Tetragonal Zn2InBi2 from first principles

This crystal was modelled from Zn2InSb2 (P-3m1) by relaxing it anew from a structure of space group I4/mmm, then replacing Sb by Bi.

How was it computed?
Our DFT code relaxed the cell in r2SCAN, with our DFT code's soft PAW datasets, plane waves to 500 eV, Gaussian smearing of 0.1 eV. A copy was also relaxed with the hybrid HSE06 (our DFT code), PBEsol (our DFT code) and the hybrid HSEsol+SOC (our DFT code).

Computing times, on virtual CPUs of a shared AMD EPYC server
Method | k-points | One run
r2SCAN (our DFT code) | 9×9×9 | 50 s on 1 CPU
r2SCAN (VASP) | 9×9×9 | not given
PBEsol (our DFT code) | 9×9×9 | 30 s on 1 CPU
r2SCAN+SOC (our DFT code) | 9×9×9 | 95 s on 1 CPU
r2SCAN-L (VASP) | 9×9×9 | not given
HSE06 (our DFT code) | 7×7×7 | 64 s on 6 CPUs
HSEsol+SOC (our DFT code) | 7×7×7 | 4 min on 16 CPUs
One run is the wall time to compute the 5-atom cell from scratch, at fixed geometry with those k-points, plus any analysis of its bands, orbitals and charges, which differs between methods.

HSE06 tends to make a metal's bands too wide and its moments too large, so a GGA is often nearer to measurement. HSEsol+SOC tends to make a metal's bands too wide and its moments too large, so a GGA is often nearer to measurement. HSEsol is HSE06's screened hybrid on PBEsol in place of PBE. The density of states is a broadened average over interpolated bands, and can be 20% or more from the value at the Fermi level itself.

Where are the atoms?
Tetragonal, I4/mmm (No. 139), with a = 4.082 Å, c = 16.073 Å
Zn 4d (0, 1/2, 1/4)
In 2a (0, 0, 0)
Bi 4e (0, 0, 0.3716)

What does the calculation predict?
Property | Method and value
Formation energy (eV/atom) | r2SCAN gives 0.101, HSE06 gives 0.061, PBEsol gives 0.102
Volume per atom (Å³) | r2SCAN gives 26.78, HSE06 gives 27.02, PBEsol gives 25.17, HSEsol+SOC gives 26.08
Bulk modulus (GPa) | PBEsol gives 40
Density of states at E_F (states/eV per atom) | r2SCAN gives 0.32, HSE06 gives 0.28, PBEsol gives 0.37, HSEsol+SOC gives 0.31
Shear modulus (GPa) | PBEsol gives 11
Debye temperature from elasticity (K) | PBEsol gives 128
Highest phonon at Γ (cm⁻¹) | HSE06 gives 150, PBEsol gives 150

It has no band gap in r2SCAN. It has none in HSE06 or HSEsol+SOC either.

What is known of its stability?
At 0 K, PBEsol finds no imaginary vibration at the zone centre, though the machine-learned potential PET-OMAD-S finds almost no stiffness against one strain. In r2SCAN it is unstable against its elements.